Computed properties of LuBiO4 (I41/amd)

This crystal was built from LuVO4 (I41/amd) by replacing V by Bi.

Method
Structure relaxed by HSE06 in the program VASP. Relaxed separately: r2SCAN (VASP) and the machine-learned potential PET-MAD-S 1.6+D3(BJ).

Computing times, on virtual CPUs of a shared Intel Xeon server
Method | k-points | One run
HSE06 (VASP) | 2×2×2 | 6.1 min on 6 CPUs
r2SCAN (VASP) | 5×5×5 | 4.5 min on 2 CPUs
MS-PBEl (VASP) | 5×5×5 | 6.3 min on 2 CPUs
DD-PBE0 (VASP) | 3×3×3 | 5.7 min on 16 CPUs
PET-MAD-S 1.6+D3(BJ) | n/a | under 1 s on 1 CPU
One run is the wall time to compute the 12-atom cell from scratch, at fixed geometry with those k-points, plus any analysis of its bands, orbitals and charges, which differs between methods. One run of DD-PBE0 (VASP) leaves out the run for its permittivity. Semilocal runs correct the energies, forces and stresses of HSE06 (VASP) for a coarse k-mesh, and a single run's time leaves them out.

Spin-orbit coupling is left out of the properties listed below, though the crystal holds Bi. The HSE06 k-mesh is coarse, which can put its gap about 0.1 eV off.

Structure
The crystal is tetragonal (I41/amd). Its primitive cell in extended XYZ format, in Å:
12
Lattice="-3.6093 3.6093 3.4668 3.6093 -3.6093 3.4668 3.6093 3.6093 -3.4668" pbc="T T T"
O 3.609 2.243 -1.429
O 3.609 1.366 3.162
O 4.976 0 0.305
O 2.243 3.609 1.429
O 0 1.366 2.038
O 3.609 -1.366 3.162
O 2.243 0 0.305
O 1.366 0 4.895
Bi 0 0 3.467
Bi 3.609 0 1.733
Lu 0 3.609 1.733
Lu 0 0 0

Properties
Property | HSE06 | r2SCAN | PET-MAD-S 1.6+D3(BJ)
Band gap (eV) | 2.46 | 1.06 | n/a
Formation energy (eV/atom) | −1.848 | −2.006 | n/a
Volume per atom (Å³) | 15.05 | 15.02 | 14.75
Harmonic-mean electron mass (m_e) | n/a | 0.226 | n/a
Harmonic-mean hole mass (m_e) | n/a | 0.75 | n/a

In HSE06 the valence edge is mainly O p; the conduction edge is mainly O p and Bi s. In GPAW, PBEsol gives a band gap of 0.64 eV (while in VASP it gives 0.53 eV). MS-PBEl in the program VASP disagrees on the harmonic-mean hole mass, giving 1.27 m_e.

Stability
At 0 K, PBEsol in the program VASP finds it unstable against strain.